Relaxed structures: Sr2Ir3Rh

In Sr2Ir3Rh, one Sr atom in 8 was replaced by Na or Eu. All runs used one cell of 24 atoms, in which the atoms and the lattice relaxed.

Sr2Ir3Rh (R-3m), relaxed in HSE06:
{"group": "R-3m", "cell": {"a": 5.356, "c": 13.622}, "sites": [["Ir", "9d", 0, 0.5, 0.5], ["Rh", "3a", 0, 0, 0], ["Sr", "6c", 0, 0, 0.3759]]}

Na substituting for Sr in Sr2Ir3Rh (R-3m), 1 in 8, relaxed in PBEsol:
{"group": "R3m", "cell": {"a": 10.667, "c": 13.398}, "sites": [["Ir", "9b", 0.0827, 0.1655, 0.1647], ["Ir", "9b", 0.1635, 0.0817, 0.8273], ["Ir", "18c", 0.0014, 0.2435, 0.5043], ["Na", "3a", 0, 0, 0.6252], ["Rh", "3a", 0, 0, 0.0022], ["Rh", "9b", 0.1729, 0.3457, 0.332], ["Sr", "3a", 0, 0, 0.3756], ["Sr", "9b", 0.0019, 0.501, 0.3752], ["Sr", "9b", 0.1669, 0.3339, 0.9579]]}

Na substituting for Sr in Sr2Ir3Rh (R-3m), 1 in 8, relaxed in HSE06:
{"group": "R3m", "cell": {"a": 10.709, "c": 13.487}, "sites": [["Ir", "9b", 0.0823, 0.1646, 0.1643], ["Ir", "9b", 0.1623, 0.0812, 0.826], ["Ir", "18c", 0.0015, 0.2414, 0.5052], ["Na", "3a", 0, 0, 0.6256], ["Rh", "3a", 0, 0, 0.0043], ["Rh", "9b", 0.1738, 0.3476, 0.3314], ["Sr", "3a", 0, 0, 0.3746], ["Sr", "9b", 0.0018, 0.5009, 0.3757], ["Sr", "9b", 0.1668, 0.3337, 0.9573]]}

Eu substituting for Sr in Sr2Ir3Rh (R-3m), 1 in 8, spin-polarized, relaxed in PBEsol:
{"group": "R3m", "cell": {"a": 10.706, "c": 13.416}, "sites": [["Eu", "3a", 0, 0, 0.6249], ["Ir", "9b", 0.0831, 0.1662, 0.1653], ["Ir", "9b", 0.1639, 0.0819, 0.8275], ["Ir", "18c", 0.0012, 0.2444, 0.5037], ["Rh", "3a", 0, 0, 0.0014], ["Rh", "9b", 0.1718, 0.3435, 0.333], ["Sr", "3a", 0, 0, 0.3717], ["Sr", "9b", 0.1668, 0.3336, 0.9578], ["Sr", "9b", 0.1687, 0.3374, 0.7097]]}

Eu substituting for Sr in Sr2Ir3Rh (R-3m), 1 in 8, spin-polarized, relaxed in HSE06:
{"group": "R3m", "cell": {"a": 10.742, "c": 13.557}, "sites": [["Eu", "3a", 0, 0, 0.6256], ["Ir", "9b", 0.0826, 0.1652, 0.1646], ["Ir", "9b", 0.1632, 0.0816, 0.8273], ["Ir", "18c", 0.0014, 0.2435, 0.5042], ["Rh", "3a", 0, 0, 0.0038], ["Rh", "9b", 0.1724, 0.3448, 0.3319], ["Sr", "3a", 0, 0, 0.3715], ["Sr", "9b", 0.1669, 0.3337, 0.9572], ["Sr", "9b", 0.1685, 0.3371, 0.7104]]}
